Trigonal CaGaScN2 from first principles

CaGaScN2 was modelled from CaTlInN2 (Cm; itself made from CaIn2N2 by substitution) by replacing In by Sc, then replacing Tl by Ga.

How was it computed?
PBEsol: plane-wave DFT (VASP), gave the structure
PET-MAD-S 1.6: machine-learned potential, relaxed for itself

Computing times, on virtual CPUs of a shared server
Method | k-points | One run
PBEsol (VASP) | 13×13×13 | 4.4 min on 1 CPU
PET-MAD-S 1.6 | n/a | under 1 s on 1 CPU
One run is the wall time to compute the 5-atom cell from scratch, at fixed geometry with those k-points, plus any analysis of its bands, orbitals and charges, which differs between methods.

Where are the atoms?
The crystal is trigonal (R3m). Its primitive cell in extended XYZ format, in Å:
5
Lattice="2.819 -1.6275 -0.0094 2.819 1.6275 -0.0094 -1.8541 0 7.5698" pbc="T T T"
N 2.826 0 2.153
N 0.957 0 5.34
Ca -0.927 0 3.876
Sc 0.944 0 1.205
Ga 2.84 0 6.312

Ca has 6 N at 2.39 to 2.54 Å; Sc has 3 N at 2.11 Å; Ga has 3 N at 2.12 Å.

What does the calculation predict?
Band gap (eV): PBEsol gives 1.69
Formation energy (eV/atom): PBEsol gives −1.129, PET-MAD-S 1.6 gives −1.171
Volume per atom (Å³): PBEsol gives 13.88, PET-MAD-S 1.6 gives 14.05
Bulk modulus (GPa): PET-MAD-S 1.6 gives 110

In PBEsol the gap is nearly direct; the conduction edge is mainly Sc d.

What is known of its stability?
At 0 K, PET-MAD-S 1.6 finds no imaginary vibration in a supercell of 80 atoms.